GaSb3Se3Te3 (Pm)

This crystal was derived from InSb3Se3Te3 (Pm; itself made from Sb2Te3 by substitution) by replacing In by Ga.

How was it computed?
Structure relaxed by r2SCAN+rVV10 in our DFT code. Relaxed separately: rVV10 (our DFT code) and BEEF-vdW (VASP).

Computing times, on virtual CPUs of a shared AMD EPYC server
Method | k-points | One run
r2SCAN+rVV10 (our DFT code) | 4×6×3 | 76 s on 2 CPUs
rVV10 (our DFT code) | 4×6×3 | 87 s on 1 CPU
BEEF-vdW (VASP) | 4×6×3 | not given
r2SCAN+rVV10+SOC (our DFT code) | 4×6×3 | 66 s on 4 CPUs
HSE06 (VASP) | 2×3×2 | not given
One run is the wall time to compute the 10-atom cell from scratch, at fixed geometry with those k-points, plus any analysis of its bands, orbitals and charges, which differs between methods.

BEEF-vdW is a GGA with nonlocal correlation for dispersion forces, fitted with surface chemistry in mind.

Where are the atoms?
{"space_group": "Pm (No. 6)", "abc_angstrom": [7.092, 4.046, 10.209], "angles": [90, 100.54, 90], "sites": [["Se", "1a", 0.0143, 0, 0.9659], ["Se", "1b", 0.2887, 0.5, 0.3749], ["Se", "1b", 0.7312, 0.5, 0.6505], ["Ga", "1b", 0.0574, 0.5, 0.7857], ["Sb", "1a", 0.6189, 0, 0.8106], ["Sb", "1a", 0.3905, 0, 0.2249], ["Sb", "1b", 0.888, 0.5, 0.1648], ["Te", "1a", 0.7917, 0, 0.3525], ["Te", "1a", 0.2158, 0, 0.6616], ["Te", "1b", 0.5035, 0.5, 0.0084]]}

What does the calculation predict?
Property | Method and value
Formation energy (eV/atom) | r2SCAN+rVV10 gives −0.213, rVV10 gives −0.183, BEEF-vdW gives −0.193
Volume per atom (Å³) | r2SCAN+rVV10 gives 28.80, rVV10 gives 29.96, BEEF-vdW gives 31.15
Highest TO phonon at Γ (cm⁻¹) | r2SCAN+rVV10 gives 213, rVV10 gives 186

It has no band gap in r2SCAN+rVV10. The hybrid PBE0 in the program VASP has no result, as it ends with partly filled bands, in which exact exchange at long range can trap a run.

What is known of its stability?
At 0 K, r2SCAN+rVV10 finds it unstable, with imaginary vibration at the zone centre (down to 49i cm⁻¹).